Computed properties of ZrAsS (Immm)

The starting structure is a calculated one, made by putting other elements into a structure from the Materials Project or the Crystallography Open Database and relaxing it with the learned potential PET-OMat.

Structure relaxed by r2SCAN in our DFT code. Relaxed separately: PBEsol (our DFT code) and the machine-learned potential PET-MAD-S 1.6.

Computing times, on virtual CPUs of a shared AMD EPYC server
Method | k-points | One run
r2SCAN (our DFT code) | 11×11×11 | 95 s on 1 CPU
r2SCAN (VASP) | 11×11×11 | not given
PBEsol (our DFT code) | 11×11×11 | 64 s on 1 CPU
r2SCAN-L (VASP) | 11×11×11 | not given
r2SCAN+SOC (our DFT code) | 11×11×11 | 95 s on 4 CPUs
MS0 (VASP) | 11×11×11 | not given
HSE06 (our DFT code) | 10×10×10 | 67 s on 12 CPUs
PET-MAD-S 1.6 | n/a | under 1 s on 1 CPU
One run is the wall time to compute the 6-atom cell from scratch, at fixed geometry with those k-points, plus any analysis of its bands, orbitals and charges, which differs between methods.

The formation energy's elemental references include the S8 molecule. The density of states is a broadened average over interpolated bands, and can be 20% or more from the value at the Fermi level itself.

Formation energy (eV/atom): r2SCAN gives −1.438, PBEsol gives −1.323, PET-MAD-S 1.6 gives −1.425
Volume per atom (Å³): r2SCAN gives 19.37, PBEsol gives 18.62, PET-MAD-S 1.6 gives 19.52
Bulk modulus (GPa): PBEsol gives 111, PET-MAD-S 1.6 gives 95
Density of states at E_F (states/eV per atom): r2SCAN gives 0.18, PBEsol gives 0.18
Shear modulus (GPa): PBEsol gives 72, PET-MAD-S 1.6 gives 55
Debye temperature from elasticity (K): PBEsol gives 435, PET-MAD-S 1.6 gives 386
Highest phonon at Γ (cm⁻¹): PBEsol gives 318, PET-MAD-S 1.6 gives 317

It has no band gap in r2SCAN, and the states at the Fermi level are mainly Zr d and As p. It has none in HSE06 either.

At 0 K, PBEsol finds no imaginary vibration at the zone centre.

Orthorhombic, Immm (No. 71), with a = 3.644 Å, b = 5.109 Å, c = 12.483 Å
S 4j (1/2, 0, 0.2124)
As 4g (0, 0.237, 0)
Zr 4i (0, 0, 0.3612)